Relaxed structures: SnSi5

The amount of Ga in SnSi5 was varied, by putting it in place of one Si atom (site 2 of 5) in cells of 24 and 6 atoms. In each cell the atoms and the lattice relaxed.

SnSi5 (P3m1), relaxed in SCAN (VASP):
{"group": "P3m1", "cell": {"a": 3.967, "c": 9.762}, "sites": [["Si", "1a", 0, 0, 0.2685], ["Si", "1a", 0, 0, 0.5078], ["Si", "1b", "1/3", "2/3", 0.9], ["Si", "1c", "2/3", "1/3", 0.5833], ["Si", "1c", "2/3", "1/3", 0.825], ["Sn", "1b", "1/3", "2/3", 0.1655]]}

Ga substituting for Si (site 2 of 5) in SnSi5 (P3m1), 5% Ga, relaxed in r2SCAN (VASP):
{"group": "P3m1", "cell": {"a": 7.931, "c": 9.86}, "sites": [["Ga", "1a", 0, 0, 0.5836], ["Si", "1a", 0, 0, 0.8266], ["Si", "1b", "1/3", "2/3", 0.8951], ["Si", "1c", "2/3", "1/3", 0.2747], ["Si", "1c", "2/3", "1/3", 0.5108], ["Si", "3d", 0.0025, 0.5013, 0.5828], ["Si", "3d", 0.1678, 0.3357, 0.5082], ["Si", "3d", 0.1684, 0.3367, 0.2722], ["Si", "3d", 0.3325, 0.1662, 0.9006], ["Si", "3d", 0.5005, 0.001, 0.823], ["Sn", "1b", "1/3", "2/3", 0.1568], ["Sn", "3d", 0.3346, 0.1673, 0.1641]]}

Ga substituting for Si (site 2 of 5) in SnSi5 (P3m1), 5% Ga, relaxed in PBEsol (VASP):
{"group": "P3m1", "cell": {"a": 7.915, "c": 9.837}, "sites": [["Ga", "1a", 0, 0, 0.5831], ["Si", "1a", 0, 0, 0.8262], ["Si", "1b", "1/3", "2/3", 0.8943], ["Si", "1c", "2/3", "1/3", 0.2748], ["Si", "1c", "2/3", "1/3", 0.5115], ["Si", "3d", 0.0026, 0.5013, 0.5826], ["Si", "3d", 0.1676, 0.3351, 0.509], ["Si", "3d", 0.1686, 0.3372, 0.2724], ["Si", "3d", 0.3323, 0.1662, 0.9005], ["Si", "3d", 0.5006, 0.0013, 0.8231], ["Sn", "1b", "1/3", "2/3", 0.1558], ["Sn", "3d", 0.3343, 0.1672, 0.1638]]}

Ga substituting for Si (site 2 of 5) in SnSi5 (P3m1), 5% Ga, relaxed in SCAN (VASP):
{"group": "P3m1", "cell": {"a": 7.91, "c": 9.841}, "sites": [["Ga", "1a", 0, 0, 0.5827], ["Si", "1a", 0, 0, 0.8261], ["Si", "1b", "1/3", "2/3", 0.8941], ["Si", "1c", "2/3", "1/3", 0.2759], ["Si", "1c", "2/3", "1/3", 0.5115], ["Si", "3d", 0.0027, 0.5013, 0.5828], ["Si", "3d", 0.1681, 0.3363, 0.5082], ["Si", "3d", 0.1684, 0.3369, 0.2722], ["Si", "3d", 0.3323, 0.1662, 0.9007], ["Si", "3d", 0.5007, 0.0013, 0.8231], ["Sn", "1b", "1/3", "2/3", 0.1558], ["Sn", "3d", 0.3356, 0.1678, 0.1643]]}

Ga substituting for Si (site 2 of 5) in SnSi5 (P3m1), 20% Ga, relaxed in r2SCAN (VASP) (doubtful):
6
Lattice="1.9896 3.446 0 -3.9791 0 0 0 0 10.01" pbc="T T T"
Sn -1.99 1.149 1.611
Si 0 0 2.724
Si 0 0 5.03
Ga 0 2.297 5.859
Si 0 2.297 8.296
Si -1.99 1.149 9.013

Ga substituting for Si (site 2 of 5) in SnSi5 (P3m1), 20% Ga, relaxed in PBEsol (VASP):
6
Lattice="1.9836 3.4357 0 -3.9672 0 0 0 0 9.9896" pbc="T T T"
Sn -1.984 1.145 1.601
Si 0 0 2.726
Si 0 0 5.032
Ga 0 2.29 5.843
Si 0 2.29 8.273
Si -1.984 1.145 8.991

Ga substituting for Si (site 2 of 5) in SnSi5 (P3m1), 20% Ga, relaxed in SCAN (VASP):
6
Lattice="1.9855 3.439 0 -3.971 0 0 0 0 9.9848" pbc="T T T"
Sn -1.986 1.146 1.609
Si 0 0 2.717
Si 0 0 5.016
Ga 0 2.293 5.841
Si 0 2.293 8.276
Si -1.986 1.146 8.992
